Relaxed structures: CaTaNO2

Films of CaTaNO2 with (100) faces were cut to different thicknesses. Each has the bulk's composition, and bare surfaces. Indices refer to the conventional cell of the ordered crystal (I4/mcm). The in-plane lattice was held at the bulk's, and all atoms relaxed.

CaTaNO2 (I4/mcm), relaxed in r2SCAN+D3(BJ):
{"group": "I4/mcm", "cell": {"a": 5.439, "c": 8.134}, "sites": [["Ca", "4b", 0, 0.5, 0.25], ["N", "4a", 0, 0, 0.25], ["O", "8h", 0.1765, 0.3235, 0.5], ["Ta", "4c", 0, 0, 0]]}

The (100) surface of CaTaNO2 (I4/mcm), 5.4 Å film, relaxed in HSE06:
20
Lattice="8.1295 0 0 0 5.46 0 0 0 17.6181" pbc="T T F"
O 0 0.909 6.537
O 4.065 4.551 6.537
Ca 2.032 0 7.341
Ca 6.097 0 7.341
N 2.032 2.73 7.403
N 6.097 2.73 7.403
Ta 0 2.451 7.543
Ta 4.065 3.009 7.543
O 4.065 1.029 8.352
O 0 4.431 8.352
O 0 1.701 9.266
O 4.065 3.759 9.266
Ta 4.065 0.279 10.075
Ta 0 5.181 10.075
N 2.032 0 10.215
N 6.097 0 10.215
Ca 2.032 2.73 10.277
Ca 6.097 2.73 10.277
O 4.065 1.821 11.081
O 0 3.639 11.081

The (100) surface of CaTaNO2 (I4/mcm), 5.4 Å film, relaxed in PBEsol:
20
Lattice="8.1487 0 0 0 5.4309 0 0 0 17.6181" pbc="T T F"
O 0 0.882 6.55
O 4.074 4.549 6.55
Ca 2.037 0 7.379
Ca 6.111 0 7.379
N 2.037 2.715 7.427
N 6.111 2.715 7.427
Ta 0 2.436 7.549
Ta 4.074 2.994 7.549
O 4.074 1.015 8.339
O 0 4.416 8.339
O 0 1.7 9.279
O 4.074 3.73 9.279
Ta 4.074 0.279 10.069
Ta 0 5.152 10.069
N 2.037 0 10.191
N 6.111 0 10.191
Ca 2.037 2.715 10.239
Ca 6.111 2.715 10.239
O 4.074 1.833 11.068
O 0 3.598 11.068

The (100) surface of CaTaNO2 (I4/mcm), 5.4 Å film, relaxed in r2SCAN:
20
Lattice="8.1496 0 0 0 5.4587 0 0 0 17.6181" pbc="T T F"
O 0 0.897 6.539
O 4.075 4.562 6.539
Ca 2.037 0 7.352
Ca 6.112 0 7.352
N 2.037 2.729 7.402
N 6.112 2.729 7.402
Ta 0 2.449 7.537
Ta 4.075 3.009 7.537
O 4.075 1.026 8.353
O 0 4.433 8.353
O 0 1.704 9.265
O 4.075 3.755 9.265
Ta 4.075 0.28 10.081
Ta 0 5.179 10.081
N 2.037 0 10.216
N 6.112 0 10.216
Ca 2.037 2.729 10.266
Ca 6.112 2.729 10.266
O 4.075 1.832 11.079
O 0 3.626 11.079

The (100) surface of CaTaNO2 (I4/mcm), 5.4 Å film, relaxed in r2SCAN+D3(BJ):
20
Lattice="8.1343 0 0 0 5.4392 0 0 0 17.6181" pbc="T T F"
O 0 0.884 6.536
O 4.067 4.555 6.536
Ca 2.034 0 7.356
Ca 6.101 0 7.356
N 2.034 2.72 7.39
N 6.101 2.72 7.39
Ta 0 2.44 7.53
Ta 4.067 2.999 7.53
O 4.067 1.025 8.361
O 0 4.414 8.361
O 0 1.695 9.257
O 4.067 3.744 9.257
Ta 4.067 0.279 10.088
Ta 0 5.16 10.088
N 2.034 0 10.228
N 6.101 0 10.228
Ca 2.034 2.72 10.262
Ca 6.101 2.72 10.262
O 4.067 1.835 11.082
O 0 3.604 11.082

The (100) surface of CaTaNO2 (I4/mcm), 8.1 Å film, relaxed in HSE06:
30
Lattice="8.1295 0 0 0 5.46 0 0 0 20.3335" pbc="T T F"
O 0 0.944 6.547
O 4.065 4.516 6.547
Ca 2.032 0 7.406
Ca 6.097 0 7.406
N 2.032 2.73 7.361
N 6.097 2.73 7.361
Ta 0 2.526 7.483
Ta 4.065 2.934 7.483
O 4.065 0.999 8.43
O 0 4.461 8.43
O 0 1.78 9.226
O 4.065 3.68 9.226
Ta 0 0 10.167
N 2.032 0 10.167
Ta 4.065 0 10.167
N 6.097 0 10.167
Ca 2.032 2.73 10.167
Ca 6.097 2.73 10.167
O 4.065 1.78 11.107
O 0 3.68 11.107
O 0 0.999 11.903
O 4.065 4.461 11.903
Ca 2.032 0 12.928
Ca 6.097 0 12.928
Ta 4.065 2.526 12.851
Ta 0 2.934 12.851
N 2.032 2.73 12.973
N 6.097 2.73 12.973
O 4.065 0.944 13.786
O 0 4.516 13.786

The (100) surface of CaTaNO2 (I4/mcm), 8.1 Å film, relaxed in PBEsol:
30
Lattice="8.1487 0 0 0 5.4309 0 0 0 20.3335" pbc="T T F"
O 0 0.921 6.57
O 4.074 4.51 6.57
Ca 2.037 0 7.431
Ca 6.111 0 7.431
N 2.037 2.715 7.386
N 6.111 2.715 7.386
Ta 0 2.518 7.501
Ta 4.074 2.913 7.501
O 4.074 0.978 8.421
O 0 4.453 8.421
O 0 1.79 9.251
O 4.074 3.641 9.251
Ta 0 0 10.167
N 2.037 0 10.167
Ta 4.074 0 10.167
N 6.111 0 10.167
Ca 2.037 2.715 10.167
Ca 6.111 2.715 10.167
O 4.074 1.79 11.082
O 0 3.641 11.082
O 0 0.978 11.912
O 4.074 4.453 11.912
Ta 4.074 2.518 12.832
Ta 0 2.913 12.832
Ca 2.037 0 12.903
Ca 6.111 0 12.903
N 2.037 2.715 12.947
N 6.111 2.715 12.947
O 4.074 0.921 13.764
O 0 4.51 13.764

The (100) surface of CaTaNO2 (I4/mcm), 8.1 Å film, relaxed in r2SCAN:
30
Lattice="8.1496 0 0 0 5.4587 0 0 0 20.3335" pbc="T T F"
O 0 0.934 6.551
O 4.075 4.525 6.551
Ca 2.037 0 7.407
Ca 6.112 0 7.407
N 2.037 2.729 7.36
N 6.112 2.729 7.36
Ta 0 2.526 7.482
Ta 4.075 2.932 7.482
O 4.075 0.995 8.426
O 0 4.464 8.426
O 0 1.787 9.232
O 4.075 3.672 9.232
Ta 0 0 10.167
N 2.037 0 10.167
Ta 4.075 0 10.167
N 6.112 0 10.167
Ca 2.037 2.729 10.167
Ca 6.112 2.729 10.167
O 4.075 1.787 11.102
O 0 3.672 11.102
O 0 0.995 11.908
O 4.075 4.464 11.908
Ca 2.037 0 12.926
Ca 6.112 0 12.926
Ta 4.075 2.526 12.851
Ta 0 2.932 12.851
N 2.037 2.729 12.973
N 6.112 2.729 12.973
O 4.075 0.934 13.783
O 0 4.525 13.783

The (100) surface of CaTaNO2 (I4/mcm), 8.1 Å film, relaxed in r2SCAN+D3(BJ):
30
Lattice="8.1343 0 0 0 5.4392 0 0 0 20.3335" pbc="T T F"
O 0 0.924 6.553
O 4.067 4.515 6.553
Ca 2.034 0 7.413
Ca 6.101 0 7.413
N 2.034 2.72 7.358
N 6.101 2.72 7.358
Ta 0 2.518 7.482
Ta 4.067 2.921 7.482
O 4.067 0.992 8.427
O 0 4.447 8.427
O 0 1.783 9.232
O 4.067 3.656 9.232
Ta 0 0 10.167
N 2.034 0 10.167
Ta 4.067 0 10.167
N 6.101 0 10.167
Ca 2.034 2.72 10.167
Ca 6.101 2.72 10.167
O 4.067 1.783 11.101
O 0 3.656 11.101
O 0 0.992 11.906
O 4.067 4.447 11.906
Ca 2.034 0 12.92
Ca 6.101 0 12.92
Ta 4.067 2.518 12.852
Ta 0 2.921 12.852
N 2.034 2.72 12.975
N 6.101 2.72 12.975
O 4.067 0.924 13.781
O 0 4.515 13.781

The (100) surface of CaTaNO2 (I4/mcm), 10.9 Å film, relaxed in HSE06:
40
Lattice="8.1295 0 0 0 5.46 0 0 0 23.049" pbc="T T F"
O 0 0.918 6.53
O 4.065 4.542 6.53
N 2.032 2.73 7.347
N 6.097 2.73 7.347
Ca 2.032 0 7.364
Ca 6.097 0 7.364
Ta 0 2.489 7.487
Ta 4.065 2.971 7.487
O 4.065 1.021 8.4
O 0 4.439 8.4
O 0 1.736 9.218
O 4.065 3.724 9.218
Ta 4.065 0.123 10.123
Ta 0 5.337 10.123
N 2.032 0 10.175
N 6.097 0 10.175
Ca 2.032 2.73 10.203
Ca 6.097 2.73 10.203
O 4.065 1.79 11.138
O 0 3.67 11.138
O 0 0.94 11.911
O 4.065 4.52 11.911
Ca 2.032 0 12.846
Ca 6.097 0 12.846
Ta 0 2.607 12.926
N 2.032 2.73 12.874
N 6.097 2.73 12.874
Ta 4.065 2.853 12.926
O 4.065 0.994 13.83
O 0 4.466 13.83
O 0 1.709 14.649
O 4.065 3.751 14.649
Ta 4.065 0.241 15.562
Ta 0 5.219 15.562
N 2.032 0 15.702
N 6.097 0 15.702
Ca 2.032 2.73 15.685
Ca 6.097 2.73 15.685
O 4.065 1.812 16.519
O 0 3.648 16.519

The (100) surface of CaTaNO2 (I4/mcm), 10.9 Å film, relaxed in PBEsol:
40
Lattice="8.1487 0 0 0 5.4309 0 0 0 23.049" pbc="T T F"
O 0 0.895 6.559
O 4.074 4.536 6.559
Ca 2.037 0 7.402
Ca 6.111 0 7.402
N 2.037 2.715 7.385
N 6.111 2.715 7.385
Ta 0 2.478 7.513
Ta 4.074 2.952 7.513
O 4.074 1.004 8.397
O 0 4.427 8.397
O 0 1.736 9.251
O 4.074 3.695 9.251
Ta 4.074 0.126 10.135
Ta 0 5.305 10.135
N 2.037 0 10.191
N 6.111 0 10.191
Ca 2.037 2.715 10.201
Ca 6.111 2.715 10.201
O 4.074 1.813 11.12
O 0 3.618 11.12
O 0 0.903 11.929
O 4.074 4.528 11.929
Ca 2.037 0 12.848
Ca 6.111 0 12.848
Ta 0 2.589 12.914
N 2.037 2.715 12.857
N 6.111 2.715 12.857
Ta 4.074 2.842 12.914
O 4.074 0.979 13.798
O 0 4.452 13.798
O 0 1.712 14.652
O 4.074 3.719 14.652
Ta 4.074 0.237 15.535
Ta 0 5.194 15.535
Ca 2.037 2.715 15.647
Ca 6.111 2.715 15.647
N 2.037 0 15.664
N 6.111 0 15.664
O 4.074 1.82 16.49
O 0 3.611 16.49

The (100) surface of CaTaNO2 (I4/mcm), 10.9 Å film, relaxed in r2SCAN:
40
Lattice="8.1496 0 0 0 5.4587 0 0 0 23.049" pbc="T T F"
O 0 0.909 6.534
O 4.075 4.549 6.534
N 2.037 2.729 7.349
N 6.112 2.729 7.349
Ca 2.037 0 7.369
Ca 6.112 0 7.369
Ta 0 2.489 7.487
Ta 4.075 2.969 7.487
O 4.075 1.016 8.394
O 0 4.443 8.394
O 0 1.742 9.225
O 4.075 3.717 9.225
Ta 4.075 0.124 10.124
Ta 0 5.334 10.124
N 2.037 0 10.177
N 6.112 0 10.177
Ca 2.037 2.729 10.2
Ca 6.112 2.729 10.2
O 4.075 1.799 11.131
O 0 3.66 11.131
O 0 0.93 11.918
O 4.075 4.528 11.918
Ca 2.037 0 12.849
Ca 6.112 0 12.849
Ta 0 2.605 12.925
N 2.037 2.729 12.871
N 6.112 2.729 12.871
Ta 4.075 2.854 12.925
O 4.075 0.987 13.824
O 0 4.472 13.824
O 0 1.713 14.655
O 4.075 3.745 14.655
Ta 4.075 0.24 15.562
Ta 0 5.219 15.562
N 2.037 0 15.7
N 6.112 0 15.7
Ca 2.037 2.729 15.68
Ca 6.112 2.729 15.68
O 4.075 1.82 16.515
O 0 3.639 16.515

The (100) surface of CaTaNO2 (I4/mcm), 10.9 Å film, relaxed in r2SCAN+D3(BJ):
40
Lattice="8.1343 0 0 0 5.4392 0 0 0 23.049" pbc="T T F"
O 0 0.901 6.539
O 4.067 4.538 6.539
Ca 2.034 0 7.38
Ca 6.101 0 7.38
N 2.034 2.72 7.355
N 6.101 2.72 7.355
Ta 0 2.482 7.491
Ta 4.067 2.958 7.491
O 4.067 1.011 8.398
O 0 4.428 8.398
O 0 1.738 9.23
O 4.067 3.701 9.23
Ta 4.067 0.123 10.128
Ta 0 5.317 10.128
N 2.034 0 10.183
N 6.101 0 10.183
Ca 2.034 2.72 10.204
Ca 6.101 2.72 10.204
O 4.067 1.798 11.13
O 0 3.641 11.13
O 0 0.921 11.919
O 4.067 4.518 11.919
Ca 2.034 0 12.845
Ca 6.101 0 12.845
Ta 0 2.597 12.921
N 2.034 2.72 12.866
N 6.101 2.72 12.866
Ta 4.067 2.842 12.921
O 4.067 0.982 13.819
O 0 4.458 13.819
O 0 1.708 14.651
O 4.067 3.731 14.651
Ta 4.067 0.238 15.558
Ta 0 5.201 15.558
N 2.034 0 15.694
N 6.101 0 15.694
Ca 2.034 2.72 15.669
Ca 6.101 2.72 15.669
O 4.067 1.818 16.51
O 0 3.621 16.51
